Relaxed structures: HgTe

A uniaxial stress strained HgTe along [110]. Positive strain is tensile. The atoms and the rest of the lattice relaxed, so that the only stress is the imposed one.

HgTe (F-43m), relaxed in PBEsol+D3(BJ) (GPAW):
{"group": "F-43m", "cell": {"a": 6.433}, "sites": [["Hg", "4a", 0, 0, 0], ["Te", "4d", 0.25, 0.25, 0.75]]}

HgTe (F-43m), relaxed in MS2 (GPAW):
{"group": "F-43m", "cell": {"a": 6.501}, "sites": [["Hg", "4a", 0, 0, 0], ["Te", "4c", 0.25, 0.25, 0.25]]}

HgTe (F-43m), relaxed in B3PW91 (VASP):
{"group": "F-43m", "cell": {"a": 6.594}, "sites": [["Hg", "4a", 0, 0, 0], ["Te", "4d", 0.25, 0.25, 0.75]]}

HgTe (F-43m), -0.5% uniaxial strain along [110], relaxed in r2SCAN (VASP):
{"group": "Imm2", "cell": {"a": 4.629, "b": 4.651, "c": 6.604}, "sites": [["Hg", "2a", 0, 0, 0.0005], ["Te", "2b", 0, 0.5, 0.2495]]}

HgTe (F-43m), -0.5% uniaxial strain along [110], relaxed in PBEsol (VASP):
{"group": "Imm2", "cell": {"a": 4.586, "b": 4.608, "c": 6.543}, "sites": [["Hg", "2a", 0, 0, 0.0006], ["Te", "2b", 0, 0.5, 0.2494]]}

HgTe (F-43m), -0.5% uniaxial strain along [110], relaxed in PBEsol+D3(BJ) (GPAW):
{"group": "Imm2", "cell": {"a": 4.526, "b": 4.548, "c": 6.459}, "sites": [["Hg", "2a", 0, 0, 0.0006], ["Te", "2b", 0, 0.5, 0.2494]]}

HgTe (F-43m), -0.5% uniaxial strain along [110], relaxed in MS2 (GPAW):
{"group": "Imm2", "cell": {"a": 4.574, "b": 4.596, "c": 6.526}, "sites": [["Hg", "2a", 0, 0, 0.0006], ["Te", "2b", 0, 0.5, 0.2495]]}

HgTe (F-43m), -0.5% uniaxial strain along [110], relaxed in TM (VASP):
{"group": "Imm2", "cell": {"a": 4.594, "b": 4.616, "c": 6.556}, "sites": [["Hg", "2a", 0, 0, 0.0006], ["Te", "2b", 0, 0.5, 0.2494]]}

HgTe (F-43m), -0.5% uniaxial strain along [110], relaxed in B3PW91 (VASP):
{"group": "Imm2", "cell": {"a": 4.639, "b": 4.666, "c": 6.617}, "sites": [["Hg", "2a", 0, 0, 0.0008], ["Te", "2b", 0, 0.5, 0.2492]]}

HgTe (F-43m), -1% uniaxial strain along [110], relaxed in r2SCAN (VASP):
{"group": "Imm2", "cell": {"a": 4.606, "b": 4.651, "c": 6.627}, "sites": [["Hg", "2a", 0, 0, 0.0011], ["Te", "2b", 0, 0.5, 0.2489]]}

HgTe (F-43m), -1% uniaxial strain along [110], relaxed in PBEsol (VASP):
{"group": "Imm2", "cell": {"a": 4.563, "b": 4.608, "c": 6.566}, "sites": [["Hg", "2a", 0, 0, 0.0011], ["Te", "2b", 0, 0.5, 0.2489]]}

HgTe (F-43m), -1% uniaxial strain along [110], relaxed in PBEsol+D3(BJ) (GPAW):
{"group": "Imm2", "cell": {"a": 4.504, "b": 4.547, "c": 6.484}, "sites": [["Hg", "2a", 0, 0, 0.0011], ["Te", "2b", 0, 0.5, 0.2489]]}

HgTe (F-43m), -1% uniaxial strain along [110], relaxed in TM (VASP):
{"group": "Imm2", "cell": {"a": 4.571, "b": 4.615, "c": 6.581}, "sites": [["Hg", "2a", 0, 0, 0.0012], ["Te", "2b", 0, 0.5, 0.2488]]}

HgTe (F-43m), -1% uniaxial strain along [110], relaxed in B3PW91 (VASP):
{"group": "Imm2", "cell": {"a": 4.616, "b": 4.665, "c": 6.635}, "sites": [["Hg", "2a", 0, 0, 0.0012], ["Te", "2b", 0, 0.5, 0.2488]]}

HgTe (F-43m), -1.5% uniaxial strain along [110], relaxed in r2SCAN (VASP):
{"group": "Imm2", "cell": {"a": 4.582, "b": 4.65, "c": 6.65}, "sites": [["Hg", "2a", 0, 0, 0.0016], ["Te", "2b", 0, 0.5, 0.2484]]}

HgTe (F-43m), -1.5% uniaxial strain along [110], relaxed in PBEsol (VASP):
{"group": "Imm2", "cell": {"a": 4.54, "b": 4.608, "c": 6.589}, "sites": [["Hg", "2a", 0, 0, 0.0016], ["Te", "2b", 0, 0.5, 0.2484]]}

HgTe (F-43m), -1.5% uniaxial strain along [110], relaxed in PBEsol+D3(BJ) (GPAW):
{"group": "Imm2", "cell": {"a": 4.481, "b": 4.546, "c": 6.508}, "sites": [["Hg", "2a", 0, 0, 0.0017], ["Te", "2b", 0, 0.5, 0.2483]]}

HgTe (F-43m), -1.5% uniaxial strain along [110], relaxed in TM (VASP):
{"group": "Imm2", "cell": {"a": 4.547, "b": 4.615, "c": 6.605}, "sites": [["Hg", "2a", 0, 0, 0.0018], ["Te", "2b", 0, 0.5, 0.2482]]}

HgTe (F-43m), -1.5% uniaxial strain along [110], relaxed in B3PW91 (VASP):
{"group": "Imm2", "cell": {"a": 4.592, "b": 4.662, "c": 6.659}, "sites": [["Hg", "2a", 0, 0, 0.0016], ["Te", "2b", 0, 0.5, 0.2484]]}

HgTe (F-43m), -1.5% uniaxial strain along [110], other dimensions held, relaxed in r2SCAN (VASP):
{"group": "Imm2", "cell": {"a": 4.582, "b": 4.652, "c": 6.579}, "sites": [["Hg", "2a", 0, 0, 0.9983], ["Te", "2b", 0, 0.5, 0.7517]]}

HgTe (F-43m), -1.5% uniaxial strain along [110], other dimensions held, relaxed in PBEsol (VASP):
{"group": "Imm2", "cell": {"a": 4.54, "b": 4.609, "c": 6.518}, "sites": [["Hg", "2a", 0, 0, 0.9983], ["Te", "2b", 0, 0.5, 0.7517]]}

HgTe (F-43m), -1.5% uniaxial strain along [110], other dimensions held, relaxed in PBEsol+D3(BJ) (GPAW):
{"group": "Imm2", "cell": {"a": 4.481, "b": 4.549, "c": 6.433}, "sites": [["Hg", "2a", 0, 0, 0.9981], ["Te", "2b", 0, 0.5, 0.7519]]}

HgTe (F-43m), -1.5% uniaxial strain along [110], other dimensions held, relaxed in TM (VASP):
{"group": "Imm2", "cell": {"a": 4.547, "b": 4.617, "c": 6.529}, "sites": [["Hg", "2a", 0, 0, 0.0019], ["Te", "2b", 0, 0.5, 0.2481]]}

HgTe (F-43m), -1.5% uniaxial strain along [110], other dimensions held, relaxed in B3PW91 (VASP):
{"group": "Imm2", "cell": {"a": 4.592, "b": 4.662, "c": 6.594}, "sites": [["Hg", "2a", 0, 0, 0.9984], ["Te", "2b", 0, 0.5, 0.7516]]}
